Relaxed structures: TaSi2

Biaxial strain was applied to TaSi2 in the (0001) plane. Positive strain is tensile. The atoms and the rest of the lattice relaxed, so that the only stress is the imposed one.

TaSi2 (P6422), relaxed in r2SCAN (VASP):
{"group": "P6_422", "cell": {"a": 4.783, "c": 6.555}, "sites": [["Si", "6i", 0.1582, 0.3165, 0], ["Ta", "3c", 0, 0.5, "1/3"]]}

TaSi2 (P6422), -1.5% biaxial strain in the (0001) plane, relaxed in r2SCAN (VASP):
{"group": "P6_422", "cell": {"a": 4.711, "c": 6.591}, "sites": [["Si", "6i", 0.1588, 0.3176, 0], ["Ta", "3c", 0, 0.5, "1/3"]]}

TaSi2 (P6422), -1.5% biaxial strain in the (0001) plane, relaxed in PBEsol (VASP):
{"group": "P6_422", "cell": {"a": 4.693, "c": 6.592}, "sites": [["Si", "6i", 0.1598, 0.3196, 0], ["Ta", "3c", 0, 0.5, "1/3"]]}

TaSi2 (P6422), -0.75% biaxial strain in the (0001) plane, relaxed in r2SCAN (VASP):
{"group": "P6_422", "cell": {"a": 4.747, "c": 6.573}, "sites": [["Si", "6i", 0.1585, 0.317, 0], ["Ta", "3c", 0, 0.5, "1/3"]]}

TaSi2 (P6422), -0.75% biaxial strain in the (0001) plane, relaxed in PBEsol (VASP):
{"group": "P6_422", "cell": {"a": 4.729, "c": 6.573}, "sites": [["Si", "6i", 0.1595, 0.319, 0], ["Ta", "3c", 0, 0.5, "1/3"]]}

TaSi2 (P6422), +0.75% biaxial strain in the (0001) plane, relaxed in r2SCAN (VASP):
{"group": "P6_422", "cell": {"a": 4.819, "c": 6.539}, "sites": [["Si", "6i", 0.158, 0.3159, 0], ["Ta", "3c", 0, 0.5, "1/3"]]}

TaSi2 (P6422), +0.75% biaxial strain in the (0001) plane, relaxed in PBEsol (VASP):
{"group": "P6_422", "cell": {"a": 4.801, "c": 6.538}, "sites": [["Si", "6i", 0.159, 0.3179, 0], ["Ta", "3c", 0, 0.5, "1/3"]]}

TaSi2 (P6422), +1.5% biaxial strain in the (0001) plane, relaxed in r2SCAN (VASP):
{"group": "P6_422", "cell": {"a": 4.855, "c": 6.523}, "sites": [["Si", "6i", 0.1577, 0.3154, 0], ["Ta", "3c", 0, 0.5, "1/3"]]}

TaSi2 (P6422), +1.5% biaxial strain in the (0001) plane, relaxed in PBEsol (VASP):
{"group": "P6_422", "cell": {"a": 4.836, "c": 6.522}, "sites": [["Si", "6i", 0.1588, 0.3175, 0], ["Ta", "3c", 0, 0.5, "1/3"]]}

TaSi2 (P6422), +1.5% biaxial strain in the (0001) plane, other dimensions held, relaxed in r2SCAN (VASP):
{"group": "P6_422", "cell": {"a": 4.855, "c": 6.556}, "sites": [["Si", "6i", 0.1578, 0.3157, 0], ["Ta", "3c", 0, 0.5, "1/3"]]}

TaSi2 (P6422), +1.5% biaxial strain in the (0001) plane, other dimensions held, relaxed in PBEsol (VASP):
{"group": "P6_422", "cell": {"a": 4.836, "c": 6.555}, "sites": [["Si", "6i", 0.1589, 0.3178, 0], ["Ta", "3c", 0, 0.5, "1/3"]]}
